Cs4CrSeS3 (Cm)

Cs4CrSeS3 was modelled from Cs4CrTe4 (I-42m) by replacing Te by Se, then replacing 75% of the Se by S in an ordered pattern.

VASP relaxed the cell in HSE06, with PBE PAW potentials (S, Cr_pv, Se, Cs_sv), a 500 eV cutoff, Gaussian smearing of 0.02 eV, 25% exact exchange screened at 0.2 1/Å, and energies, forces and stresses corrected to twice the k-points along each axis by r2SCAN's change. A copy was also relaxed with r2SCAN (VASP) and the machine-learned potential PET-OMat-S.

Computing times, on virtual CPUs of a shared Intel Xeon server
Method | k-points | One run
HSE06 (VASP) | 2×2×2 | not given
r2SCAN (VASP) | 5×5×5 | not given
PET-OMat-S | n/a | under 1 s on 1 CPU
PBEsol+DMFT (w2dynamics) | 6×6×6 | 35 min on 8 CPUs
One run is the wall time to compute the 9-atom cell from scratch, at fixed geometry with those k-points, plus any analysis of its bands, orbitals and charges, which differs between methods. Semilocal runs correct the energies, forces and stresses of HSE06 (VASP) for a coarse k-mesh, and a single run's time leaves them out. DMFT's k-points and times are for primitive cells, which can have fewer atoms, and one run covers its bands and all the iterations of its loop.

The formation energy's elemental references include the S8 molecule. The HSE06 k-mesh is coarse, which can put its gap about 0.1 eV off. The spins were started parallel, and another order may lie lower.

{"space_group": "Cm (No. 8)", "abc_angstrom": [10.067, 10.018, 8.429], "angles": [90, 125.19, 90], "sites": [["Cr", "2a", 0.0062, 0, 0.0056], ["S", "4b", 0.0951, 0.1776, 0.1917], ["Se", "2a", 0.7187, 0, 0.8037], ["S", "2a", 0.0842, 0, 0.8102], ["Cs", "4b", 0.3581, 0.197, 0.7146], ["Cs", "2a", 0.4405, 0, 0.2733], ["Cs", "2a", 0.844, 0, 0.2947]]}

Property | Method and value
Band gap (eV) | HSE06 gives 2.23, r2SCAN gives 1.19
Formation energy (eV/atom) | HSE06 gives −1.072, r2SCAN gives −1.219, PET-OMat-S gives −1.015
Spin moment per atom (μB) | HSE06 gives 0.22, r2SCAN gives 0.22
Volume per atom (Å³) | HSE06 gives 38.60, r2SCAN gives 38.02, PET-OMat-S gives 39.35

In HSE06 the valence edge is mainly Cr d and S p; the conduction edge is mainly Cr d. PBEsol in the program VASP disagrees on the band gap, giving 0.62 eV. Dynamical mean-field theory (PBEsol+DMFT in w2dynamics; U = 4.5 eV and J = 0.7 eV on Cr d; a static U of 3 eV on S p and 3 eV on Se p) describes the paramagnet at 600 K. Such results depend on U and J, and a gap is typically 0.6 eV off. The paramagnet is an insulator, whose states are 56% Cr d just below the gap and 48% just above. It has a gap of about 0.6 eV and unscreened d moments of up to 2.1 μB.

At 0 K, PET-OMat-S finds no imaginary vibration in a supercell of 72 atoms.